Monoclinic Rh3Ni7 from first principles

The starting structure is a calculated one from the Alexandria database (agm003291187).

We optimised the atoms and lattice with plane-wave PBEsol in VASP, keeping the symmetry. We then ran r2SCAN (VASP) and mBEEF (VASP) on the result. For comparison we relaxed it with the machine-learned potential MACE-MPA-0.

Computing times, on virtual CPUs of a shared Intel Xeon server
Method | k-points | One run
PBEsol (VASP) | 9×9×6 | not given
r2SCAN (VASP) | 9×9×6 | not given
mBEEF (VASP) | 9×9×6 | not given
MACE-MPA-0 | n/a | under 1 s on 1 CPU
PBEsol+DMFT (w2dynamics) | 10×8×10 | 22 min on 16 CPUs
One run is the wall time to compute the 10-atom cell from scratch, at fixed geometry with those k-points, plus any analysis of its bands, orbitals and charges, which differs between methods. DMFT's k-points and times are for primitive cells, which can have fewer atoms, and one run covers its bands and all the iterations of its loop.

mBEEF is a meta-GGA that was fitted to molecules, solids and adsorption together. The density of states is a broadened average over interpolated bands, and can be 20% or more from the value at the Fermi level itself. The spins were started parallel, and another order may lie lower. The k-mesh alone can make changes of about 3% in the density of states, so its trend here is hardly resolved.

Property | Method and value
Formation energy (eV/atom) | PBEsol gives 0.045, MACE-MPA-0 gives 0.033
Spin moment per atom (μB) | PBEsol gives 0.60, r2SCAN gives 0.85, mBEEF gives 0.83
Volume per atom (Å³) | PBEsol gives 11.46, MACE-MPA-0 gives 12.07
Bulk modulus (GPa) | MACE-MPA-0 gives 213
Density of states at E_F (states/eV per atom) | PBEsol gives 1.70, r2SCAN gives 1.14, mBEEF gives 0.96

It has no band gap in PBEsol, and the states at the Fermi level are mainly Ni d and Rh d. In Quantum ESPRESSO, PBEsol gives a spin moment per atom of 0.68 μB. Dynamical mean-field theory (PBEsol+DMFT in w2dynamics; U = 8.5 eV and J = 0.93 eV on Ni d; U = 4.5 eV and J = 0.67 eV on Rh d) describes the paramagnet at 600 K. Such results depend on U and J. The paramagnet is a Fermi liquid. It has a mass enhancement of 1.7 and no large unscreened d moment.

At 0 K, MACE-MPA-0 finds no imaginary vibration in a supercell of 80 atoms. In PBEsol it is unstable against its elements.

The crystal is monoclinic (C2/m). Its primitive cell in extended XYZ format, in Å:
10
Lattice="1.789 1.2813 6.3286 -1.789 1.2813 6.3286 0 -5.0592 -0.0019" pbc="T T T"
Ni 0 0 0
Ni 0 -2.512 2.524
Ni 0 0.015 10.132
Ni 0 0.022 5.08
Ni 0 -2.518 7.575
Ni 0 -2.507 5.076
Ni 0 0.01 7.58
Rh 0 -2.53 -0.001
Rh 0 -0.019 2.511
Rh 0 -2.477 10.144